Relaxed structures: FeAl2F9

Biaxial strain was applied to FeAl2F9 in the (0001) plane. Positive strain is tensile. Indices refer to the conventional cell of the ordered crystal (P-3m1). On the cubic axes of the simpler crystal in which Al and Fe aren't told apart, (0001) is of the type {111}. The atoms and the rest of the lattice relaxed, so that the only stress is the imposed one.

FeAl2F9 (P-3m1), -2% biaxial strain in the (0001) plane, spin-polarized, relaxed in PBE (GPAW):
{"group": "P-3m1", "cell": {"a": 5.183, "c": 6.646}, "sites": [["Al", "2d", "1/3", "2/3", 0.6574], ["F", "3f", 0, 0.5, 0.5], ["F", "6i", 0.1713, 0.3425, 0.8214], ["Fe", "1a", 0, 0, 0]]}

FeAl2F9 (P-3m1), -1% biaxial strain in the (0001) plane, spin-polarized, relaxed in PBE (GPAW):
{"group": "P-3m1", "cell": {"a": 5.236, "c": 6.576}, "sites": [["Al", "2d", "1/3", "2/3", 0.6575], ["F", "3f", 0, 0.5, 0.5], ["F", "6i", 0.1716, 0.3433, 0.8222], ["Fe", "1a", 0, 0, 0]]}

FeAl2F9 (P-3m1), +1% biaxial strain in the (0001) plane, spin-polarized, relaxed in PBE (GPAW):
{"group": "P-3m1", "cell": {"a": 5.342, "c": 6.438}, "sites": [["Al", "2d", "1/3", "2/3", 0.6579], ["F", "3f", 0, 0.5, 0.5], ["F", "6i", 0.1723, 0.3447, 0.8236], ["Fe", "1a", 0, 0, 0]]}

FeAl2F9 (P-3m1), +2% biaxial strain in the (0001) plane, spin-polarized, relaxed in PBE (GPAW):
{"group": "P-3m1", "cell": {"a": 5.395, "c": 6.37}, "sites": [["Al", "2d", "1/3", "2/3", 0.6581], ["F", "3f", 0, 0.5, 0.5], ["F", "6i", 0.1726, 0.3453, 0.8244], ["Fe", "1a", 0, 0, 0]]}

FeAl2F9 (P-3m1), +2% biaxial strain in the (0001) plane, other dimensions held, spin-polarized, relaxed in PBE (GPAW):
{"group": "P-3m1", "cell": {"a": 5.395, "c": 6.507}, "sites": [["Al", "2d", "1/3", "2/3", 0.6582], ["F", "3f", 0, 0.5, 0.5], ["F", "6i", 0.1724, 0.3447, 0.8237], ["Fe", "1a", 0, 0, 0]]}
